Crystal record: Ba3VF10 (Cmcm)

The starting structure is that of Ba3ZrF10 (Cmcm), with Zr replaced by V.

VASP relaxed the atoms and the lattice in PBE+U, with PBE PAW potentials (F, V_pv, Ba_sv_GW), a 520 eV cutoff, Gaussian smearing of 0.05 eV, U = 3.25 eV on V d and 3×3×4 k-points along the computed cell's own vectors. r2SCAN was run once at that geometry, with no U, from the same starting spins. The spins are collinear and spin–orbit coupling is left out, so no moment has an orbital part. An atom's moment is the part within a sphere round it, so the atoms' moments needn't add up to the cell's. In a test, such moments on V to Ni lay typically 0.2 to 0.4 μB from measured ordered moments. In a test, a search of spin orders like the one below ended with antiparallel spins for three in four known antiferromagnets, and with parallel ones for seven in eight ferromagnets.

Computing times, on virtual CPUs of a shared Intel Xeon server
Method | k-points | Work | Runs | Total CPU time
PBE+U (VASP) | 3×3×4 | 1 cell of 28 atoms, relaxed | 3 | 3.2 h
r2SCAN (VASP) | 3×3×4 | 1 cell of 28 atoms, fixed geometry | 1 | 2.3 h
A total includes any relaxation, mostly from another method's geometry, and further runs for band edges, spin states, other properties or references, whose cells and meshes can differ.

The PBE+U formation energy is against the pure elements, each relaxed by the same method but with no U on V. It includes the fitted corrections of Wang et al. (2021) that the Materials Project uses: −0.462 eV for each F and −1.700 eV for each V. In a test on known compounds, such values lay typically 0.05 eV per atom from measured enthalpies, and over 0.18 in one case of ten. It doesn't show whether the crystal is stable against other compounds.

The crystal is orthorhombic (Cmcm). Its 28-atom cell in extended XYZ format, in Å:
28
Lattice="5.5015 -6.6757 0 5.5015 6.6757 0 0 0 5.9938" pbc="T T T"
F 1.557 0 2.997
F 9.446 0 2.997
F 9.446 0 0
F 1.557 0 0
F 4.257 3.554 3.264
F 6.746 -3.554 2.729
F 6.746 -3.554 0.268
F 6.746 3.554 5.726
F 4.257 3.554 5.726
F 4.257 -3.554 0.268
F 4.257 -3.554 2.729
F 6.746 3.554 3.264
F 3.786 1.361 4.495
F 7.217 -1.361 1.498
F 7.217 1.361 4.495
F 3.786 -1.361 1.498
F 5.501 -1.436 3.176
F 5.501 1.436 2.818
F 5.501 1.436 0.179
F 5.501 -1.436 5.815
V 5.501 2.414 4.495
V 5.501 -2.414 1.498
Ba 7.838 -1.534 4.495
Ba 3.165 1.534 1.498
Ba 3.165 -1.534 4.495
Ba 7.838 1.534 1.498
Ba 5.501 -5.178 4.495
Ba 5.501 5.178 1.498

Spin moments in μB, in the same order of atoms:
PBE+U: 0.00 0.00 0.00 0.00 −0.01 −0.01 −0.01 −0.01 −0.01 −0.01 −0.01 −0.01 −0.01 −0.01 −0.01 −0.01 −0.01 −0.01 −0.01 −0.01 1.04 1.04 0.00 0.00 0.00 0.00 0.00 0.00
r2SCAN: 0.00 0.00 0.00 0.00 −0.01 −0.01 −0.01 −0.01 −0.01 −0.01 −0.01 −0.01 −0.01 −0.01 −0.01 −0.01 −0.01 −0.01 −0.01 −0.01 1.03 1.03 0.00 0.00 0.00 0.00 0.00 0.00

Net spin moment of the 28-atom cell: PBE+U gives 2.00 μB, r2SCAN gives 2.00 μB
Formation energy: PBE+U gives −3.784 eV/atom
Volume: PBE+U gives 15.72 Å³ per atom

In PBE+U the state given has parallel spins, and a gap at the computed k-points. Its spins started with sizes of 3 μB on V. The crystal was first relaxed from a start with parallel spins, and one other pattern of signs was then tried at that geometry. The first state is the one given. The other had antiparallel spins that cancel, and lay within 1 meV per atom of V of it, above or below. So small a difference leaves the true order open. The relaxation kept the symmetry of the atoms and their starting spins. Any distortions of under 0.02 Å were then averaged out.